Computed properties of Y3Au2Ag3 (P-62m)

The starting structure is a calculated one from the Alexandria database (agm005578539).

Method
VASP relaxed the cell in r2SCAN, with PBE PAW potentials (Y_sv, Ag, Au), a 450 eV cutoff, Gaussian smearing of 0.1 eV. That geometry also served for the hybrid HSE06 (VASP). A copy was also relaxed with PBEsol (VASP) and the machine-learned potential SevenNet-l3i5.

Computing times, on virtual CPUs of a shared AMD EPYC server
Method | k-points | One run
r2SCAN (VASP) | 6×6×9 | not given
r2SCAN (GPAW) | 6×6×9 | 9.4 min on 8 CPUs
PBEsol (VASP) | 6×6×9 | not given
MS-PBEl (VASP) | 6×6×9 | not given
HSE06 (VASP) | 6×6×8 | not given
SevenNet-l3i5 | n/a | under 1 s on 1 CPU
One run is the wall time to compute the 8-atom cell from scratch, at fixed geometry with those k-points, plus any analysis of its bands, orbitals and charges, which differs between methods. HSE06 (VASP) takes its exact exchange from every second k-point along each axis.

HSE06 tends to make a metal's bands too wide and its moments too large, so a GGA is often nearer to measurement. The density of states is a broadened average over interpolated bands, and can be 20% or more from the value at the Fermi level itself. The k-mesh alone can make changes of about 3% in the density of states, so its trend here is hardly resolved.

Structure
The crystal is hexagonal, P-62m (No. 189), with a = 7.463 Å, c = 3.758 Å. Its sites are Y 3f (0, 0.6023, 0); Ag 3g (0, 0.2256, 1/2); Au 2d (1/3, 2/3, 1/2).

Properties
Formation energy (eV/atom): r2SCAN gives −0.595, PBEsol gives −0.557, SevenNet-l3i5 gives −0.574
Volume per atom (Å³): r2SCAN gives 22.66, PBEsol gives 21.85, SevenNet-l3i5 gives 23.24
Bulk modulus (GPa): SevenNet-l3i5 gives 74
Density of states at E_F (states/eV per atom): r2SCAN gives 0.56, HSE06 gives 0.39, PBEsol gives 0.61

It has no band gap in r2SCAN. It has none in HSE06 either.

Stability
At 0 K, SevenNet-l3i5 finds a vibration that is very soft or unstable.